Relaxed structures: Hf3Se2

In Hf3Se2, every Hf atom was replaced by Ti, Zr or Sn. Each began in the structure of Hf3Se2, and the atoms and the lattice relaxed within its symmetry.

Hf3Se2 (I4/mmm), relaxed in r2SCAN+rVV10 (our DFT code):
{"group": "I4/mmm", "cell": {"a": 3.538, "c": 16.861}, "sites": [["Hf", "2a", 0, 0, 0], ["Hf", "4e", 0, 0, 0.3927], ["Se", "4e", 0, 0, 0.1693]]}

Hf3Se2 (I4/mmm), relaxed in LDA (VASP):
{"group": "I4/mmm", "cell": {"a": 3.506, "c": 16.116}, "sites": [["Hf", "2a", 0, 0, 0], ["Hf", "4e", 0, 0, 0.3893], ["Se", "4e", 0, 0, 0.1737]]}

Hf3Se2 (I4/mmm), relaxed in BEEF-vdW (VASP):
{"group": "I4/mmm", "cell": {"a": 3.56, "c": 17.456}, "sites": [["Hf", "2a", 0, 0, 0], ["Hf", "4e", 0, 0, 0.3968], ["Se", "4e", 0, 0, 0.1657]]}

Ti3Se2 (I4/mmm), relaxed in BEEF-vdW (VASP):
{"group": "I4/mmm", "cell": {"a": 3.379, "c": 16.968}, "sites": [["Se", "4e", 0, 0, 0.1573], ["Ti", "2a", 0, 0, 0], ["Ti", "4e", 0, 0, 0.4048]]}

Zr3Se2 (I4/mmm), relaxed in r2SCAN+rVV10 (our DFT code):
{"group": "I4/mmm", "cell": {"a": 3.625, "c": 16.5}, "sites": [["Se", "4e", 0, 0, 0.1714], ["Zr", "2a", 0, 0, 0], ["Zr", "4e", 0, 0, 0.3868]]}

Zr3Se2 (I4/mmm), relaxed in LDA (VASP):
{"group": "I4/mmm", "cell": {"a": 3.587, "c": 15.817}, "sites": [["Se", "4e", 0, 0, 0.1758], ["Zr", "2a", 0, 0, 0], ["Zr", "4e", 0, 0, 0.3835]]}

Zr3Se2 (I4/mmm), relaxed in BEEF-vdW (VASP):
{"group": "I4/mmm", "cell": {"a": 3.637, "c": 17.191}, "sites": [["Se", "4e", 0, 0, 0.1664], ["Zr", "2a", 0, 0, 0], ["Zr", "4e", 0, 0, 0.3926]]}

Sn3Se2 (I4/mmm), unstable to distortion according to a learned potential, relaxed in r2SCAN+rVV10 (our DFT code):
{"group": "I4/mmm", "cell": {"a": 4.069, "c": 16.347}, "sites": [["Se", "4e", 0, 0, 0.1805], ["Sn", "2a", 0, 0, 0], ["Sn", "4e", 0, 0, 0.3601]]}

Sn3Se2 (I4/mmm), unstable to distortion according to a learned potential, relaxed in rVV10 (our DFT code):
{"group": "I4/mmm", "cell": {"a": 4.188, "c": 16.737}, "sites": [["Se", "4e", 0, 0, 0.1785], ["Sn", "2a", 0, 0, 0], ["Sn", "4e", 0, 0, 0.3585]]}

Sn3Se2 (I4/mmm), unstable to distortion according to a learned potential, relaxed in BEEF-vdW (VASP):
{"group": "I4/mmm", "cell": {"a": 4.203, "c": 16.837}, "sites": [["Se", "4e", 0, 0, 0.178], ["Sn", "2a", 0, 0, 0], ["Sn", "4e", 0, 0, 0.3564]]}

Ti3Se2 (I4/mmm), held on the lattice of Hf3Se2, relaxed in r2SCAN+rVV10 (our DFT code):
{"group": "I4/mmm", "cell": {"a": 3.538, "c": 16.862}, "sites": [["Se", "4e", 0, 0, 0.1535], ["Ti", "2a", 0, 0, 0], ["Ti", "4e", 0, 0, 0.4044]]}

Ti3Se2 (I4/mmm), held on the lattice of Hf3Se2, relaxed in rVV10 (our DFT code):
{"group": "I4/mmm", "cell": {"a": 3.579, "c": 17.182}, "sites": [["Se", "4e", 0, 0, 0.1529], ["Ti", "2a", 0, 0, 0], ["Ti", "4e", 0, 0, 0.4065]]}

Ti3Se2 (I4/mmm), held on the lattice of Hf3Se2, relaxed in BEEF-vdW (VASP):
{"group": "I4/mmm", "cell": {"a": 3.56, "c": 17.459}, "sites": [["Se", "4e", 0, 0, 0.1493], ["Ti", "2a", 0, 0, 0], ["Ti", "4e", 0, 0, 0.4084]]}
